In2Al2As3Sb (Pm)

In2Al2As3Sb was built from In2Ga2As3Sb (Pm; itself made from GaAs by substitution) by replacing Ga by Al.

The geometry is from PBEsol (our DFT code, 420 eV cutoff) under symmetry constraints. Single-point runs followed with r2SCAN (VASP). Values from the machine-learned potential PET-MAD-S 1.6 and LDA (VASP) follow a separate relaxation.

Computing times, on virtual CPUs of a shared Intel Xeon (Granite Rapids) server
Method | k-points | One run
PBEsol (our DFT code) | 4×6×4 | 2.1 min on 1 CPU
LDA (VASP) | 4×6×4 | not given
r2SCAN (VASP) | 4×6×4 | not given
HSE06 (VASP) | 2×4×2 | not given
PET-MAD-S 1.6 | n/a | under 1 s on 1 CPU
One run is the wall time to compute the 8-atom cell from scratch, at fixed geometry with those k-points, plus any analysis of its bands, orbitals and charges, which differs between methods.

The crystal is monoclinic (Pm). Its primitive cell in fractional coordinates:
a, b, c = 6.906, 4.215, 7.353 Å; α, β, γ = 90°, 89.72°, 90°
Al 0.4964 0.5 0.1691
Al 0.9913 0 0.3138
As 0.6167 0.5 0.8527
As 0.1342 0.5 0.1882
As 0.6305 0 0.3097
In 0.9955 0.5 0.8579
In 0.5208 0 0.6593
Sb 0.1186 0 0.6493

Property | PBEsol | PET-MAD-S 1.6 | r2SCAN | LDA
Band gap (eV) | 0.00 | n/a | 0.32 | 0.00
Formation energy (eV/atom) | −0.221 | −0.389 | n/a | n/a
Volume per atom (Å³) | 26.75 | 26.98 | n/a | 26.21
Bulk modulus (GPa) | 58 | 58 | n/a | n/a

It has no band gap in PBEsol. The tight-binding model GFN1-xTB has no result, as it failed a test of convergence.

At 0 K, PBEsol finds no imaginary vibration at the zone centre.